MnTeO3 (Pnma)

The starting structure is Materials Project mp-1176417.

VASP relaxed the atoms and the lattice in PBE+U, with PBE PAW potentials (O, Mn_pv, Te), a 520 eV cutoff, Gaussian smearing of 0.05 eV, U = 3.9 eV on Mn d and 4×3×4 k-points along the computed cell's own vectors. r2SCAN was run once at that geometry, with no U, from the same starting spins. The spins are collinear and spin–orbit coupling is left out, so no moment has an orbital part. An atom's moment is the part within a sphere round it, so the atoms' moments needn't add up to the cell's. In a test, such moments on V to Ni lay typically 0.2 to 0.4 μB from measured ordered moments. In a test, a search of spin orders like the one below ended with antiparallel spins for three in four known antiferromagnets, and with parallel ones for seven in eight ferromagnets.

Computing times, on virtual CPUs of a shared server
Method | k-points | Work | Runs | Total CPU time
PBE+U (VASP) | 4×3×4 | 1 cell of 20 atoms, relaxed | 6 | 70 min
r2SCAN (VASP) | 4×3×4 | 1 cell of 20 atoms, fixed geometry | 1 | 24 min
A total includes any relaxation, mostly from another method's geometry, and further runs for band edges, spin states, other properties or references, whose cells and meshes can differ.

The PBE+U formation energy is against the pure elements, each relaxed by the same method but with no U on Mn. It includes the fitted corrections of Wang et al. (2021) that the Materials Project uses: −0.687 eV for each O and −1.668 eV for each Mn. In a test on known compounds, such values lay typically 0.05 eV per atom from measured enthalpies, and over 0.18 in one case of ten. It doesn't show whether the crystal is stable against other compounds.

The crystal is orthorhombic (Pnma). Its 20-atom cell in POSCAR format:
MnTeO3
1.0
6.2098 0 0
0 7.8819 0
0 0 5.505
O Mn Te
12 4 4
Direct
0.5646 0.75 0.1734
0.0646 0.75 0.3266
0.9354 0.25 0.6734
0.4354 0.25 0.8266
0.8222 0.4286 0.139
0.8222 0.0714 0.139
0.3222 0.4286 0.361
0.3222 0.0714 0.361
0.6778 0.9286 0.639
0.6778 0.5714 0.639
0.1778 0.9286 0.861
0.1778 0.5714 0.861
0.5 0.5 0
0 0 0.5
0.5 0 0
0 0.5 0.5
0.0077 0.25 0.0132
0.5077 0.25 0.4868
0.4923 0.75 0.5132
0.9923 0.75 0.9868

Spin moments in μB, in the same order of atoms:
PBE+U: 0.00 0.00 0.00 0.00 0.00 0.00 0.00 0.00 0.00 0.00 0.00 0.00 4.62 4.62 −4.62 −4.62 0.00 0.00 0.00 0.00
r2SCAN: 0.00 0.00 0.00 0.00 −0.01 0.01 0.01 −0.01 −0.01 0.01 0.01 −0.01 4.54 4.54 −4.54 −4.54 0.00 0.00 0.00 0.00

Property | Method and value
Net spin moment of the 20-atom cell | PBE+U gives 0.00 μB, r2SCAN gives 0.00 μB
Formation energy | PBE+U gives −1.740 eV/atom
Volume | PBE+U gives 13.47 Å³ per atom

In PBE+U the state given has antiparallel spins that cancel, and a gap at the computed k-points. Its spins started with sizes of 5 μB on Mn. The crystal was first relaxed from a start with parallel spins, and two other patterns of signs were then tried at that geometry. The lower lay 13 meV per atom of Mn below the first state, so it was relaxed in its turn and is the one given. The first had parallel spins, with a net moment of 20.00 μB for this cell. An order that wasn't tried may lie lower. The relaxation kept the symmetry of the atoms and their starting spins. Any distortions of under 0.02 Å were then averaged out.